Magnetic moments of Gd2Co2Pb (P4/mbm)

The starting structure is that of Er2Ni2Sn (P4/mbm), with Er replaced by Gd, Sn replaced by Pb, and Ni replaced by Co.

VASP relaxed the atoms and the lattice in PBE+U, with PBE PAW potentials (Co, Gd, Pb_d), a 520 eV cutoff, Gaussian smearing of 0.1 eV, U = 6 eV on Gd f and 4×4×7 k-points along the computed cell's own vectors. The spins are collinear and spin–orbit coupling is left out, so no moment has an orbital part. An atom's moment is the part within a sphere round it, so the atoms' moments needn't add up to the cell's. In a test, such moments on V to Ni lay typically 0.2 to 0.4 μB from measured ordered moments. In a test, a search of spin orders like the one below ended with antiparallel spins for three in four known antiferromagnets, and with parallel ones for seven in eight ferromagnets.

Computing times, on virtual CPUs of a shared server
Method | k-points | Work | Runs | Total CPU time
PBE+U (VASP) | 4×4×7 | 1 cell of 10 atoms, relaxed | 14 | 32 h
A total includes any relaxation, mostly from another method's geometry, and further runs for band edges, spin states, other properties or references, whose cells and meshes can differ.

The PBE+U formation energy is against the pure elements, each relaxed by the same method, and has no fitted corrections. In a test on known compounds, such values lay typically 0.05 eV per atom from measured enthalpies, and over 0.18 in one case of ten. It doesn't show whether the crystal is stable against other compounds.

Property | Method and value
Net spin moment of the 10-atom cell | PBE+U gives 25.13 μB
Formation energy | PBE+U gives −0.205 eV/atom
Volume | PBE+U gives 21.39 Å³ per atom

In PBE+U the state given has antiparallel spins that don't cancel, and no gap or one of under 0.1 eV. Its spins started with sizes of 2.5 μB on Co and 7 μB on Gd. The crystal was first relaxed from a start with the spin of Gd opposed to those of the 3d metals, and two other patterns of signs were then tried at that geometry. The first state is the one given. The nearest other had parallel spins, with a net moment of 30.95 μB for this cell, and lay 46 meV per atom of Co or Gd above it. An order that wasn't tried may lie lower. The relaxation kept the symmetry of the atoms and their starting spins. Any distortions of under 0.02 Å were then averaged out.

The crystal is tetragonal, P4/mbm (No. 127), with a = 7.475 Å, c = 3.828 Å. These and the sites are of the conventional cell, and the computed one has 10 atoms.

Element | Site | Position | Spin moment in PBE+U (μB)
Co | 4g | 0.3928, 0.1072, 0 | −1.18
Gd | 4h | 0.1794, 0.3206, 1/2 | 7.00
Pb | 2a | 0, 0, 0 | −0.01